Relaxed structures: TiCu2Sb

One point defect at a time was put into TiCu2Sb: Ti vacancy; Ti-on-Sb antisite. The perfect cell has 32 atoms. Its lattice was held, and the atoms relaxed.

TiCu2Sb (P4/mmm), relaxed in r2SCAN+D3(BJ)-ATM:
{"group": "P4/mmm", "cell": {"a": 3.888, "c": 3.996}, "sites": [["Cu", "2e", 0, 0.5, 0.5], ["Sb", "1c", 0.5, 0.5, 0], ["Ti", "1a", 0, 0, 0]]}

A neutral Ti vacancy in TiCu2Sb (P4/mmm), 32-atom cell, relaxed in r2SCAN:
{"group": "I4/mmm", "cell": {"a": 11.045, "c": 8.029}, "sites": [["Cu", "16k", 0.1244, 0.3756, 0.25], ["Cu", "16m", 0.1244, 0.1244, 0.247], ["Sb", "8i", 0, 0.243, 0], ["Sb", "8j", 0, 0.25, 0.5], ["Ti", "2b", 0, 0, 0.5], ["Ti", "4c", 0, 0.5, 0], ["Ti", "8h", 0.2496, 0.2496, 0.5]]}

A neutral Ti vacancy in TiCu2Sb (P4/mmm), 32-atom cell, relaxed in PBEsol:
{"group": "I4/mmm", "cell": {"a": 10.969, "c": 7.965}, "sites": [["Cu", "16k", 0.1244, 0.3756, 0.25], ["Cu", "16m", 0.1246, 0.1246, 0.2478], ["Sb", "8i", 0, 0.2419, 0], ["Sb", "8j", 0, 0.2502, 0.5], ["Ti", "2b", 0, 0, 0.5], ["Ti", "4c", 0, 0.5, 0], ["Ti", "8h", 0.2496, 0.2496, 0.5]]}

A neutral Ti vacancy in TiCu2Sb (P4/mmm), 32-atom cell, relaxed in r2SCAN+D3(BJ)-ATM:
{"group": "I4/mmm", "cell": {"a": 10.998, "c": 7.992}, "sites": [["Cu", "16k", 0.1245, 0.3755, 0.25], ["Cu", "16m", 0.1242, 0.1242, 0.2469], ["Sb", "8i", 0, 0.2426, 0], ["Sb", "8j", 0, 0.2501, 0.5], ["Ti", "2b", 0, 0, 0.5], ["Ti", "4c", 0, 0.5, 0], ["Ti", "8h", 0.2496, 0.2496, 0.5]]}

A neutral Ti-on-Sb antisite in TiCu2Sb (P4/mmm), 32-atom cell, relaxed in r2SCAN:
{"group": "I4/mmm", "cell": {"a": 11.045, "c": 8.029}, "sites": [["Cu", "16k", 0.1243, 0.3757, 0.25], ["Cu", "16m", 0.1204, 0.1204, 0.2412], ["Sb", "2b", 0, 0, 0.5], ["Sb", "4c", 0, 0.5, 0], ["Sb", "8h", 0.2498, 0.2498, 0], ["Ti", "2a", 0, 0, 0], ["Ti", "8i", 0, 0.25, 0], ["Ti", "8j", 0, 0.2486, 0.5]]}

A neutral Ti-on-Sb antisite in TiCu2Sb (P4/mmm), 32-atom cell, relaxed in PBEsol:
{"group": "I4/mmm", "cell": {"a": 10.969, "c": 7.965}, "sites": [["Cu", "16k", 0.1244, 0.3756, 0.25], ["Cu", "16m", 0.1206, 0.1206, 0.2418], ["Sb", "2b", 0, 0, 0.5], ["Sb", "4c", 0, 0.5, 0], ["Sb", "8h", 0.25, 0.25, 0], ["Ti", "2a", 0, 0, 0], ["Ti", "8i", 0, 0.2495, 0], ["Ti", "8j", 0, 0.2485, 0.5]]}

A neutral Ti-on-Sb antisite in TiCu2Sb (P4/mmm), 32-atom cell, relaxed in r2SCAN+D3(BJ)-ATM:
{"group": "I4/mmm", "cell": {"a": 10.998, "c": 7.992}, "sites": [["Cu", "16k", 0.1244, 0.3756, 0.25], ["Cu", "16m", 0.1205, 0.1205, 0.2414], ["Sb", "2b", 0, 0, 0.5], ["Sb", "4c", 0, 0.5, 0], ["Sb", "8h", 0.2498, 0.2498, 0], ["Ti", "2a", 0, 0, 0], ["Ti", "8i", 0, 0.25, 0], ["Ti", "8j", 0, 0.2485, 0.5]]}
